Relaxed structures: HgZn2S2Se

In HgZn2S2Se, a fraction x of the Hg atoms was replaced by Cd. Every composition used one cell of 12 atoms with 2 of these sites, and the atoms and the lattice relaxed.

HgZn2S2Se (Imm2), relaxed in HSE06:
{"group": "Imm2", "cell": {"a": 3.979, "b": 12.075, "c": 5.686}, "sites": [["Hg", "2b", 0, 0.5, 0.9795], ["S", "4d", 0, 0.322, 0.7353], ["Se", "2a", 0, 0, 0.7851], ["Zn", "4d", 0, 0.1754, 0.0072]]}

HgZn2S2Se (Imm2), relaxed in r2SCAN:
{"group": "Imm2", "cell": {"a": 3.949, "b": 12.033, "c": 5.672}, "sites": [["Hg", "2a", 0, 0, 0.0227], ["S", "4d", 0, 0.1795, 0.2658], ["Se", "2b", 0, 0.5, 0.2107], ["Zn", "4d", 0, 0.3244, 0.9925]]}

CdHgZn4S4Se2 (Cm), relaxed in PBEsol:
{"group": "Cm", "cell": {"a": 6.855, "b": 11.939, "c": 6.855, "beta": 110.22}, "sites": [["Cd", "2a", 0.4885, 0.5, 0.0116], ["Hg", "2a", 0.4899, 0, 0.5099], ["S", "4b", 0.3673, 0.1788, 0.6326], ["S", "4b", 0.3679, 0.3222, 0.1322], ["Se", "2a", 0.3906, 0, 0.104], ["Se", "2a", 0.3958, 0.5, 0.6096], ["Zn", "4b", 0.0035, 0.1756, 0.496], ["Zn", "4b", 0.0039, 0.3243, 0.9966]]}

CdHgZn4S4Se2 (Cm), relaxed in r2SCAN:
{"group": "Cm", "cell": {"a": 6.899, "b": 12.032, "c": 6.9, "beta": 110.22}, "sites": [["Cd", "2a", 0.0112, 0, 0.9886], ["Hg", "2a", 0.0102, 0.5, 0.49], ["S", "4b", 0.132, 0.1782, 0.8678], ["S", "4b", 0.133, 0.3207, 0.3672], ["Se", "2a", 0.1039, 0, 0.3911], ["Se", "2a", 0.1087, 0.5, 0.8963], ["Zn", "4b", 0.4961, 0.1756, 0.0031], ["Zn", "4b", 0.4968, 0.3245, 0.5039]]}

CdZn2S2Se (Imm2), relaxed in HSE06:
{"group": "Imm2", "cell": {"a": 3.973, "b": 12.078, "c": 5.666}, "sites": [["Cd", "2b", 0, 0.5, 0.9809], ["S", "4d", 0, 0.3229, 0.7367], ["Se", "2a", 0, 0, 0.7827], ["Zn", "4d", 0, 0.1752, 0.0065]]}
